Relaxed structures: NaNbO3

A uniaxial stress strained NaNbO3 along [11-20]. Positive strain is tensile. The atoms and the rest of the lattice relaxed, so that the only stress is the imposed one.

NaNbO3 (R-3), -2% uniaxial strain along [11-20], relaxed in PBE:
{"group": "P-1", "cell": {"a": 5.276, "b": 5.397, "c": 6.125, "alpha": 64.15, "beta": 64.95, "gamma": 60.75}, "sites": [["Na", "2i", 0.3571, 0.3556, 0.9265], ["Nb", "2i", 0.146, 0.1522, 0.5538], ["O", "2i", 0.0328, 0.8162, 0.7148], ["O", "2i", 0.1845, 0.5625, 0.2869], ["O", "2i", 0.4431, 0.0304, 0.7132]]}

NaNbO3 (R-3), -1% uniaxial strain along [11-20], relaxed in PBE:
{"group": "P-1", "cell": {"a": 5.33, "b": 5.39, "c": 6.131, "alpha": 64.07, "beta": 64.46, "gamma": 60.37}, "sites": [["Na", "2i", 0.3577, 0.357, 0.9257], ["Nb", "2i", 0.1473, 0.1503, 0.5541], ["O", "2i", 0.0317, 0.8165, 0.7145], ["O", "2i", 0.184, 0.5621, 0.2864], ["O", "2i", 0.4406, 0.0306, 0.7137]]}

NaNbO3 (R-3), +1% uniaxial strain along [11-20], relaxed in PBE:
{"group": "P-1", "cell": {"a": 5.378, "b": 5.378, "c": 6.128, "alpha": 115.96, "beta": 90.42, "gamma": 119.27}, "sites": [["Na", "2i", 0.3572, 0.7169, 0.0758], ["Nb", "2i", 0.1488, 0.2957, 0.4456], ["O", "2i", 0.0293, 0.468, 0.2854], ["O", "2i", 0.1818, 0.1503, 0.7144], ["O", "2i", 0.439, 0.2559, 0.2865]]}

NaNbO3 (R-3), +2% uniaxial strain along [11-20], relaxed in PBE:
{"group": "P-1", "cell": {"a": 5.373, "b": 5.374, "c": 6.119, "alpha": 115.92, "beta": 90.83, "gamma": 118.54}, "sites": [["Na", "2i", 0.3562, 0.7172, 0.0766], ["Nb", "2i", 0.149, 0.2943, 0.4455], ["O", "2i", 0.0275, 0.4666, 0.2849], ["O", "2i", 0.1804, 0.1484, 0.7147], ["O", "2i", 0.4396, 0.2567, 0.2871]]}

NaNbO3 (R-3), +2% uniaxial strain along [11-20], other dimensions held, relaxed in PBE:
{"group": "P-1", "cell": {"a": 5.411, "b": 5.411, "c": 6.138, "alpha": 64.13, "beta": 64.13, "gamma": 60.99}, "sites": [["Na", "2i", 0.3599, 0.3573, 0.9228], ["Nb", "2i", 0.1505, 0.1487, 0.5545], ["O", "2i", 0.0304, 0.4379, 0.7129], ["O", "2i", 0.1785, 0.9728, 0.2859], ["O", "2i", 0.4359, 0.8206, 0.7139]]}
